Relaxed structures: V3Al

Films of V3Al with (110) faces were cut to different thicknesses. Each has the bulk's composition, and bare surfaces. The in-plane lattice was held at the bulk's, and all atoms relaxed.

The (110) surface of V3Al (Fm-3m), 4.2 Å film, relaxed in r2SCAN (VASP):
8
Lattice="4.2631 0 0 0 6.0289 0 0 0 15.1172" pbc="T T F"
Al 2.132 0 6.144
V 2.132 3.014 6.504
V 0 1.4 6.801
V 0 4.629 6.801
V 2.132 1.615 8.316
V 2.132 4.414 8.316
V 0 0 8.614
Al 0 3.014 8.973

The (110) surface of V3Al (Fm-3m), 4.2 Å film, relaxed in PBEsol (GPAW):
8
Lattice="4.2458 0 0 0 6.0044 0 0 0 15.1172" pbc="T T F"
Al 2.123 0 6.11
V 2.123 3.002 6.509
V 0 1.412 6.81
V 0 4.592 6.81
V 2.123 1.59 8.308
V 2.123 4.415 8.308
V 0 0 8.608
Al 0 3.002 9.007

The (110) surface of V3Al (Fm-3m), 6.4 Å film, relaxed in r2SCAN (VASP):
12
Lattice="4.2631 0 0 0 6.0289 0 0 0 17.2345" pbc="T T F"
V 0 1.66 6.436
V 0 4.368 6.436
Al 2.132 0 6.495
V 2.132 3.014 6.633
V 0 0 8.617
V 2.132 1.512 8.617
Al 0 3.014 8.617
V 2.132 4.516 8.617
V 2.132 3.014 10.601
Al 2.132 0 10.739
V 0 1.66 10.798
V 0 4.368 10.798

The (110) surface of V3Al (Fm-3m), 6.4 Å film, relaxed in PBEsol (GPAW):
12
Lattice="4.2458 0 0 0 6.0044 0 0 0 17.2345" pbc="T T F"
V 0 1.657 6.446
V 0 4.348 6.446
Al 2.123 0 6.48
V 2.123 3.002 6.65
V 0 0 8.617
V 2.123 1.494 8.617
Al 0 3.002 8.617
V 2.123 4.51 8.617
V 2.123 3.002 10.585
Al 2.123 0 10.754
V 0 1.657 10.789
V 0 4.348 10.789

The (110) surface of V3Al (Fm-3m), 8.5 Å film, relaxed in r2SCAN (VASP):
16
Lattice="4.2631 0 0 0 6.0289 0 0 0 19.3517" pbc="T T F"
Al 2.132 0 6.345
V 0 1.549 6.598
V 2.132 3.014 6.607
V 0 4.479 6.598
V 2.132 1.528 8.502
V 2.132 4.5 8.502
V 0 0 8.595
Al 0 3.014 8.758
Al 2.132 0 10.594
V 0 1.486 10.849
V 2.132 3.014 10.756
V 0 4.543 10.849
V 0 0 12.745
V 2.132 1.465 12.753
V 2.132 4.564 12.753
Al 0 3.014 13.007

The (110) surface of V3Al (Fm-3m), 8.5 Å film, relaxed in PBEsol (GPAW):
16
Lattice="4.2458 0 0 0 6.0044 0 0 0 19.3517" pbc="T T F"
Al 2.123 0 6.389
V 0 1.64 6.537
V 0 4.365 6.537
V 2.123 3.002 6.642
V 2.123 1.506 8.534
V 2.123 4.499 8.534
V 0 0 8.589
Al 0 3.002 8.738
Al 2.123 0 10.614
V 0 1.496 10.818
V 2.123 3.002 10.763
V 0 4.508 10.818
V 0 0 12.709
V 2.123 1.362 12.815
V 2.123 4.642 12.815
Al 0 3.002 12.963
